Relaxed structures: Ag3PS4

In Ag3PS4, one S atom in 16 (site 2 of 3) was replaced by C or Ge. All runs used one cell of 32 atoms, in which the atoms and the lattice relaxed.

Ag3PS4 (Pmn21), relaxed in HSE06:
{"group": "Pmn2_1", "cell": {"a": 7.752, "b": 6.882, "c": 6.595}, "sites": [["Ag", "2a", 0, 0.1391, 0.0165], ["Ag", "4b", 0.2376, 0.311, 0.5432], ["P", "2a", 0, 0.8128, 0.5234], ["S", "2a", 0, 0.0896, 0.4072], ["S", "2a", 0, 0.8096, 0.8334], ["S", "4b", 0.218, 0.6696, 0.4237]]}

Ag3PS4 (Pmn21), relaxed in r2SCAN+D3(BJ)-ATM:
{"group": "Pmn2_1", "cell": {"a": 7.568, "b": 6.941, "c": 6.387}, "sites": [["Ag", "2a", 0, 0.1582, 0.9717], ["Ag", "4b", 0.2114, 0.2894, 0.5546], ["P", "2a", 0, 0.7988, 0.5304], ["S", "2a", 0, 0.0626, 0.3836], ["S", "2a", 0, 0.81, 0.8503], ["S", "4b", 0.22, 0.6463, 0.4346]]}

C substituting for S (site 2 of 3) in Ag3PS4 (Pmn21), 1 in 16, relaxed in HSE06:
32
Lattice="0 -6.8877 -6.5396 0 6.8541 -6.5035 7.6301 0.0168 6.5216" pbc="T T T"
S 0 -0.585 -10.493
Ag 1.734 -2.153 -9.499
P 0 1.246 -9.516
C 0 1.161 -7.788
S 0 -5.422 -7.634
S 2.113 -2.349 -6.978
Ag 0 -0.884 -7.007
S 3.603 0.673 -7.045
Ag 0 6.016 -6.498
P 3.758 -1.279 -6.329
Ag 1.374 1.756 -6.307
Ag 2.105 -4.82 -6.125
Ag 5.525 2.051 -6.107
S 3.792 -1.305 -4.29
S 3.839 5.566 -4.272
S 0 -0.554 -3.935
S 1.677 2.296 -3.856
S 1.692 -4.597 -3.617
S 5.938 2.274 -3.599
Ag 3.885 -5.915 -3.11
Ag 3.745 0.956 -3.092
P 0 1.314 -3.128
Ag 5.896 -2.136 -2.978
Ag 1.734 -2.098 -2.939
Ag 5.896 4.773 -2.921
S 5.517 -2.332 -0.456
S 2.176 -2.195 -0.465
S 4.027 0.69 -0.523
S 5.455 4.676 -0.447
P 3.872 -1.262 0.193
Ag 6.256 1.773 0.215
S 5.953 2.313 2.665

C substituting for S (site 2 of 3) in Ag3PS4 (Pmn21), 1 in 16, relaxed in PBEsol:
32
Lattice="0 -6.6988 -6.3403 0 6.7675 -6.4121 7.4482 -0.0343 6.3762" pbc="T T T"
S 0 -0.472 -10.397
P 0 1.338 -9.329
Ag 1.571 -1.978 -9.241
C 0 1.264 -7.615
S 0 -5.375 -7.357
S 3.548 0.737 -6.886
S 1.988 -2.266 -6.8
Ag 0 -0.735 -6.845
Ag 0 5.727 -6.585
Ag 1.367 1.84 -6.151
P 3.667 -1.223 -6.143
Ag 2.009 -4.657 -5.983
Ag 5.439 2.076 -6.019
S 3.713 -1.28 -4.095
S 3.735 5.453 -4.131
S 0 -0.534 -3.977
S 1.698 2.321 -3.745
S 5.742 2.316 -3.583
S 1.707 -4.417 -3.547
P 0 1.311 -3.068
Ag 3.761 -5.771 -2.972
Ag 3.687 0.962 -3.007
Ag 5.877 -2.013 -2.865
Ag 5.857 4.736 -2.865
Ag 1.591 -1.997 -2.83
S 3.9 0.703 -0.51
S 5.322 4.427 -0.482
S 2.126 -2.306 -0.446
S 5.46 -2.3 -0.424
P 3.781 -1.257 0.233
Ag 6.081 1.805 0.225
S 5.75 2.287 2.631

C substituting for S (site 2 of 3) in Ag3PS4 (Pmn21), 1 in 16, relaxed in r2SCAN:
32
Lattice="0 -6.8131 -6.4521 0 6.8496 -6.4898 7.5523 -0.0182 6.4709" pbc="T T T"
S 0 -0.464 -10.522
P 0 1.342 -9.463
Ag 1.602 -2.017 -9.372
C 0 1.245 -7.748
S 0 -5.44 -7.529
Ag 0 -0.78 -6.982
S 3.59 0.669 -6.987
S 2.04 -2.329 -6.886
Ag 0 5.832 -6.636
Ag 1.376 1.844 -6.263
P 3.708 -1.279 -6.241
Ag 5.484 2.049 -6.066
Ag 2.068 -4.782 -6.047
S 3.761 -1.315 -4.202
S 3.791 5.517 -4.221
S 0 -0.498 -4.006
S 1.688 2.351 -3.807
S 1.704 -4.496 -3.574
S 5.848 2.336 -3.593
Ag 3.836 -5.868 -3.052
Ag 3.717 0.964 -3.071
P 0 1.347 -3.117
Ag 1.615 -2.013 -2.874
Ag 5.951 -2.035 -2.901
Ag 5.938 4.819 -2.893
S 2.18 -2.305 -0.453
S 3.963 0.651 -0.516
S 5.372 4.526 -0.472
S 5.512 -2.348 -0.416
P 3.844 -1.297 0.23
Ag 6.177 1.826 0.208
S 5.865 2.333 2.664

C substituting for S (site 2 of 3) in Ag3PS4 (Pmn21), 1 in 16, relaxed in r2SCAN+D3(BJ)-ATM:
32
Lattice="0 -6.7727 -6.4051 0 6.8234 -6.4579 7.5022 -0.0253 6.4315" pbc="T T T"
S 0 -0.435 -10.496
P 0 1.355 -9.416
Ag 1.573 -1.973 -9.308
C 0 1.256 -7.705
S 0 -5.424 -7.471
Ag 0 -0.757 -6.932
S 3.566 0.662 -6.945
S 2.009 -2.324 -6.835
Ag 0 5.765 -6.652
P 3.676 -1.279 -6.193
Ag 1.374 1.858 -6.225
Ag 2.054 -4.762 -6.004
Ag 5.448 2.036 -6.031
S 3.732 -1.314 -4.158
S 3.77 5.484 -4.185
S 0 -0.478 -4.014
S 1.686 2.362 -3.778
S 5.8 2.343 -3.573
S 1.702 -4.456 -3.546
Ag 3.692 0.965 -3.053
P 0 1.356 -3.103
Ag 3.811 -5.833 -3.027
Ag 5.929 -1.998 -2.876
Ag 5.926 4.814 -2.87
Ag 1.576 -1.984 -2.844
S 3.937 0.637 -0.514
S 5.327 4.469 -0.473
S 2.176 -2.329 -0.446
S 5.493 -2.349 -0.404
P 3.826 -1.304 0.238
Ag 6.128 1.833 0.207
S 5.816 2.337 2.654

Ge substituting for S (site 2 of 3) in Ag3PS4 (Pmn21), 1 in 16, relaxed in HSE06:
32
Lattice="0 -7.0836 -6.6663 0 7.0038 -6.5836 7.4994 0.0399 6.625" pbc="T T T"
S 0 -0.65 -10.623
P 0 1.229 -9.747
Ag 1.658 -2.259 -9.576
S 0 -5.47 -7.714
Ge 0 0.837 -7.33
S 3.222 0.519 -7.247
S 2.23 -2.713 -7.117
Ag 0 -1.624 -6.937
P 3.652 -1.367 -6.493
Ag 0 6.401 -6.456
Ag 2.281 -5.249 -6.337
Ag 5.218 1.794 -6.295
Ag 1.405 2.758 -6.258
S 3.775 -1.354 -4.456
S 3.724 5.689 -4.415
S 1.668 -4.756 -3.855
S 0 -0.484 -3.899
S 5.831 2.288 -3.814
S 1.695 2.369 -3.748
Ag 3.774 -6.144 -3.222
Ag 1.722 -2.269 -3.19
Ag 3.726 0.9 -3.18
P 0 1.376 -3.092
Ag 5.777 4.775 -3.148
Ag 5.841 -2.219 -2.951
S 2.053 -2.015 -0.636
S 4.277 0.559 -0.622
S 5.446 5.029 -0.594
S 5.269 -2.674 -0.492
P 3.847 -1.327 0.132
Ag 6.095 2.798 0.367
S 5.804 2.409 2.877

Ge substituting for S (site 2 of 3) in Ag3PS4 (Pmn21), 1 in 16, relaxed in PBEsol:
32
Lattice="0 -6.9376 -6.5107 0 6.8916 -6.4641 7.2985 0.023 6.4874" pbc="T T T"
S 0 -0.63 -10.426
P 0 1.244 -9.502
Ag 1.567 -2.198 -9.349
S 0 -5.299 -7.521
S 3.103 0.586 -7.109
Ge 0 0.791 -7.089
S 2.182 -2.717 -6.974
Ag 0 -1.667 -6.85
P 3.57 -1.318 -6.341
Ag 0 6.37 -6.344
Ag 2.205 -5.184 -6.162
Ag 5.093 1.73 -6.138
Ag 1.396 2.715 -6.145
S 3.686 -1.326 -4.29
S 3.612 5.589 -4.266
S 0 -0.473 -3.976
S 1.665 -4.614 -3.768
S 5.581 -4.552 -3.718
S 5.633 2.301 -3.745
S 1.718 2.363 -3.695
Ag 3.648 -6.034 -3.118
Ag 1.594 -2.194 -3.129
Ag 3.651 0.881 -3.094
P 0 1.365 -3.07
Ag 5.704 4.72 -3.106
Ag 5.731 -2.175 -2.862
S 1.92 -1.986 -0.643
S 4.195 0.609 -0.622
S 5.379 4.929 -0.62
S 5.117 -2.694 -0.486
P 3.728 -1.295 0.146
Ag 5.903 2.738 0.342

Ge substituting for S (site 2 of 3) in Ag3PS4 (Pmn21), 1 in 16, relaxed in r2SCAN:
32
Lattice="0 -7.0471 -6.6109 0 6.9878 -6.5503 7.4282 0.0296 6.5806" pbc="T T T"
S 0 -0.624 -10.573
P 0 1.246 -9.66
Ag 1.597 -2.224 -9.475
S 0 -5.398 -7.662
Ge 0 0.819 -7.256
S 3.186 0.534 -7.201
S 2.223 -2.736 -7.056
Ag 0 -1.642 -6.919
P 3.628 -1.361 -6.437
Ag 0 6.444 -6.436
Ag 1.39 2.749 -6.263
Ag 2.256 -5.264 -6.238
Ag 5.172 1.753 -6.208
S 3.747 -1.36 -4.396
S 3.681 5.658 -4.366
S 0 -0.448 -3.946
S 1.674 -4.713 -3.797
S 5.722 -4.621 -3.781
S 5.754 2.305 -3.767
S 1.706 2.396 -3.751
Ag 3.755 -6.136 -3.18
Ag 1.631 -2.241 -3.183
Ag 5.798 4.777 -3.152
Ag 3.673 0.881 -3.149
P 0 1.405 -3.102
Ag 5.831 -2.194 -2.895
S 1.999 -2.001 -0.644
S 4.243 0.564 -0.62
S 5.429 5.016 -0.613
S 5.206 -2.706 -0.475
P 3.801 -1.331 0.144
Ag 6.038 2.779 0.317

Ge substituting for S (site 2 of 3) in Ag3PS4 (Pmn21), 1 in 16, relaxed in r2SCAN+D3(BJ)-ATM:
32
Lattice="0 -7.0224 -6.567 0 6.9614 -6.5048 7.3627 0.0305 6.5359" pbc="T T T"
S 0 -0.623 -10.505
P 0 1.235 -9.58
Ag 1.58 -2.213 -9.4
S 0 -5.35 -7.615
S 3.13 0.529 -7.152
Ge 0 0.791 -7.186
S 2.213 -2.753 -7.002
Ag 0 -1.669 -6.85
P 3.595 -1.36 -6.389
Ag 0 6.453 -6.399
Ag 2.245 -5.269 -6.185
Ag 5.117 1.723 -6.154
Ag 1.389 2.742 -6.245
S 3.714 -1.357 -4.353
S 3.648 5.635 -4.322
S 0 -0.428 -3.952
S 1.667 -4.692 -3.763
S 5.657 -4.589 -3.77
S 5.696 2.3 -3.732
S 1.705 2.403 -3.738
Ag 3.732 -6.118 -3.151
Ag 1.587 -2.234 -3.175
Ag 3.631 0.874 -3.12
P 0 1.418 -3.094
Ag 5.776 4.757 -3.144
Ag 5.782 -2.183 -2.864
S 1.967 -1.979 -0.648
S 4.233 0.559 -0.616
S 5.395 5.013 -0.617
S 5.15 -2.722 -0.466
P 3.767 -1.33 0.147
Ag 5.974 2.772 0.291
